Relaxed structures: Li2TiF6

Shear strain was applied to Li2TiF6 between [0001] and [1-100]. The strain is the decrease of the right angle between them, in hundredths of a radian. Indices refer to the conventional cell of the ordered crystal (P-31m). Only the atoms relaxed in the strained cells.

Li2TiF6 (P-31m), relaxed in r2SCAN+D3(BJ) (our DFT code):
{"group": "P-31m", "cell": {"a": 4.827, "c": 4.413}, "sites": [["F", "6k", 0, 0.3166, 0.2534], ["Li", "2c", "1/3", "2/3", 0], ["Ti", "1b", 0, 0, 0.5]]}

Li2TiF6 (P-31m), relaxed in rev-vdW-DF2 (CP2K):
{"group": "P-31m", "cell": {"a": 4.923, "c": 4.458}, "sites": [["F", "6k", 0, 0.314, 0.2545], ["Li", "2c", "1/3", "2/3", 0], ["Ti", "1b", 0, 0, 0.5]]}

Li2TiF6 (P-31m), +1.12% shear strain between [0001] and [1-100], relaxed in r2SCAN (our DFT code):
{"group": "P-1", "cell": {"a": 4.429, "b": 4.856, "c": 4.856, "alpha": 120.0, "beta": 90.56, "gamma": 90.0}, "sites": [["F", "2i", 0.2524, 0.9997, 0.6836], ["F", "2i", 0.2538, 0.6845, 0.9994], ["F", "2i", 0.2553, 0.3142, 0.3139], ["Li", "2i", 0, 0.6665, 0.3333], ["Ti", "1d", 0.5, 0, 0]]}

Li2TiF6 (P-31m), +1.12% shear strain between [0001] and [1-100], relaxed in PBEsol (our DFT code):
{"group": "P-1", "cell": {"a": 4.432, "b": 4.886, "c": 4.886, "alpha": 120.0, "beta": 90.56, "gamma": 90.0}, "sites": [["F", "2i", 0.2529, 0.9996, 0.6855], ["F", "2i", 0.2544, 0.6864, 0.9992], ["F", "2i", 0.2559, 0.3123, 0.3119], ["Li", "2i", 0, 0.6666, 0.3333], ["Ti", "1d", 0.5, 0, 0]]}

Li2TiF6 (P-31m), +1.12% shear strain between [0001] and [1-100], relaxed in rev-vdW-DF2 (CP2K):
{"group": "P-1", "cell": {"a": 4.459, "b": 4.924, "c": 4.924, "alpha": 120.0, "beta": 90.56, "gamma": 90.0}, "sites": [["F", "2i", 0.2529, 0, 0.6849], ["F", "2i", 0.254, 0.6863, 0.9996], ["F", "2i", 0.2566, 0.3136, 0.3128], ["Li", "2i", 0, 0.3335, 0.6666], ["Ti", "1d", 0.5, 0, 0]]}

Li2TiF6 (P-31m), +2.25% shear strain between [0001] and [1-100], relaxed in r2SCAN (our DFT code):
{"group": "P-1", "cell": {"a": 4.429, "b": 4.856, "c": 4.856, "alpha": 120.0, "beta": 91.12, "gamma": 90.0}, "sites": [["F", "2i", 0.251, 0.9994, 0.6824], ["F", "2i", 0.2539, 0.6842, 0.9987], ["F", "2i", 0.2567, 0.3132, 0.3125], ["Li", "2i", 0, 0.6663, 0.333], ["Ti", "1d", 0.5, 0, 0]]}

Li2TiF6 (P-31m), +2.25% shear strain between [0001] and [1-100], relaxed in PBEsol (our DFT code):
{"group": "P-1", "cell": {"a": 4.432, "b": 4.886, "c": 4.886, "alpha": 120.0, "beta": 91.12, "gamma": 90.0}, "sites": [["F", "2i", 0.2515, 0.9993, 0.6842], ["F", "2i", 0.2544, 0.686, 0.9985], ["F", "2i", 0.2574, 0.3113, 0.3105], ["Li", "2i", 0.0001, 0.6665, 0.333], ["Ti", "1d", 0.5, 0, 0]]}

Li2TiF6 (P-31m), +2.25% shear strain between [0001] and [1-100], relaxed in rev-vdW-DF2 (CP2K):
{"group": "P-1", "cell": {"a": 4.459, "b": 4.924, "c": 4.924, "alpha": 120.0, "beta": 91.12, "gamma": 90.0}, "sites": [["F", "2i", 0.2513, 0.9998, 0.6839], ["F", "2i", 0.2539, 0.6862, 0.9993], ["F", "2i", 0.2588, 0.3129, 0.3117], ["Li", "2i", 0, 0.3338, 0.6669], ["Ti", "1d", 0.5, 0, 0]]}

Li2TiF6 (P-31m), +3.38% shear strain between [0001] and [1-100], relaxed in r2SCAN (our DFT code):
{"group": "P-1", "cell": {"a": 4.429, "b": 4.856, "c": 4.856, "alpha": 120.0, "beta": 91.68, "gamma": 90.0}, "sites": [["F", "2i", 0.2497, 0.9992, 0.6811], ["F", "2i", 0.2539, 0.6838, 0.9981], ["F", "2i", 0.2581, 0.3123, 0.3112], ["Li", "2i", 0.0002, 0.666, 0.3326], ["Ti", "1d", 0.5, 0, 0]]}

Li2TiF6 (P-31m), +3.38% shear strain between [0001] and [1-100], relaxed in PBEsol (our DFT code):
{"group": "P-1", "cell": {"a": 4.432, "b": 4.886, "c": 4.886, "alpha": 120.0, "beta": 91.68, "gamma": 90.0}, "sites": [["F", "2i", 0.25, 0.999, 0.6829], ["F", "2i", 0.2545, 0.6856, 0.9977], ["F", "2i", 0.259, 0.3104, 0.3091], ["Li", "2i", 0.0002, 0.6663, 0.3326], ["Ti", "1d", 0.5, 0, 0]]}

Li2TiF6 (P-31m), +3.38% shear strain between [0001] and [1-100], relaxed in r2SCAN+D3(BJ) (our DFT code):
{"group": "P-1", "cell": {"a": 4.413, "b": 4.827, "c": 4.828, "alpha": 120.0, "beta": 91.68, "gamma": 90.0}, "sites": [["F", "2i", 0.2494, 0.9993, 0.6798], ["F", "2i", 0.2535, 0.6825, 0.9984], ["F", "2i", 0.2575, 0.3138, 0.3128], ["Li", "2i", 0.0002, 0.6658, 0.3327], ["Ti", "1d", 0.5, 0, 0]]}

Li2TiF6 (P-31m), +3.38% shear strain between [0001] and [1-100], relaxed in rev-vdW-DF2 (CP2K):
{"group": "P-1", "cell": {"a": 4.459, "b": 4.924, "c": 4.924, "alpha": 120.0, "beta": 91.68, "gamma": 90.0}, "sites": [["F", "2i", 0.2504, 0.9994, 0.6823], ["F", "2i", 0.254, 0.6857, 0.9986], ["F", "2i", 0.2596, 0.3116, 0.3098], ["Li", "2i", 0.0001, 0.666, 0.3327], ["Ti", "1d", 0.5, 0, 0]]}
